Computed properties of Rh5RuAl6 (Cmmm)

Rh5RuAl6 was modelled from Rh5PtAl6 (Cmmm) by replacing Pt by Ru.

r2SCAN: meta-GGA DFT (our DFT code), gave the structure
HSE06: hybrid DFT (our DFT code), relaxed for itself
PBEsol: plane-wave DFT (our DFT code), relaxed for itself
SevenNet-l3i5: machine-learned potential, relaxed for itself

Computing times, on virtual CPUs of a shared AMD EPYC server
Method | k-points | One run
r2SCAN (our DFT code) | 8×8×5 | 71 s on 1 CPU
PBEsol (our DFT code) | 8×8×5 | 48 s on 1 CPU
MS0 (VASP) | 8×8×5 | not given
r2SCAN+rVV10 (our DFT code) | 8×8×5 | 43 s on 1 CPU
HSE06 (our DFT code) | 8×8×5 | 52 s on 8 CPUs
HSE12 (our DFT code) | 8×8×5 | 52 s on 8 CPUs
SevenNet-l3i5 | n/a | under 1 s on 1 CPU
One run is the wall time to compute the 12-atom cell from scratch, at fixed geometry with those k-points, plus any analysis of its bands, orbitals and charges, which differs between methods.

HSE06 tends to make a metal's bands too wide and its moments too large, so a GGA is often nearer to measurement. The density of states is a broadened average over interpolated bands, and can be 20% or more from the value at the Fermi level itself.

Formation energy (eV/atom): r2SCAN gives −1.136, HSE06 gives −1.330, PBEsol gives −1.053, SevenNet-l3i5 gives −1.070
Volume per atom (Å³): r2SCAN gives 13.17, HSE06 gives 13.04, PBEsol gives 13.10, SevenNet-l3i5 gives 13.53
Bulk modulus (GPa): r2SCAN gives 217, PBEsol gives 215, SevenNet-l3i5 gives 201
Density of states within 0.4 eV of E_F (states/eV per atom): r2SCAN gives 0.16, HSE06 gives 0.11, PBEsol gives 0.18
Shear modulus (GPa): r2SCAN gives 129, PBEsol gives 125, SevenNet-l3i5 gives 65
Debye temperature from elasticity (K): r2SCAN gives 556, PBEsol gives 546, SevenNet-l3i5 gives 401

It has no band gap in r2SCAN. It has none in HSE06 or HSE12 either.

At 0 K, PBEsol finds no imaginary vibration at the zone centre.

data_Rh5RuAl6
_symmetry_space_group_name_H-M 'Cmmm'
_symmetry_Int_Tables_number 65
_cell_length_a 4.207
_cell_length_b 12.623
_cell_length_c 5.953
_cell_angle_alpha 90
_cell_angle_beta 90
_cell_angle_gamma 90
loop_
_atom_site_label
_atom_site_fract_x
_atom_site_fract_y
_atom_site_fract_z
Al1 0 0.5 0.2533
Al2 0 0.1652 0.252
Rh1 0 0 0
Rh2 0 0.3323 0
Rh3 0 0.3318 0.5
Ru1 0 0 0.5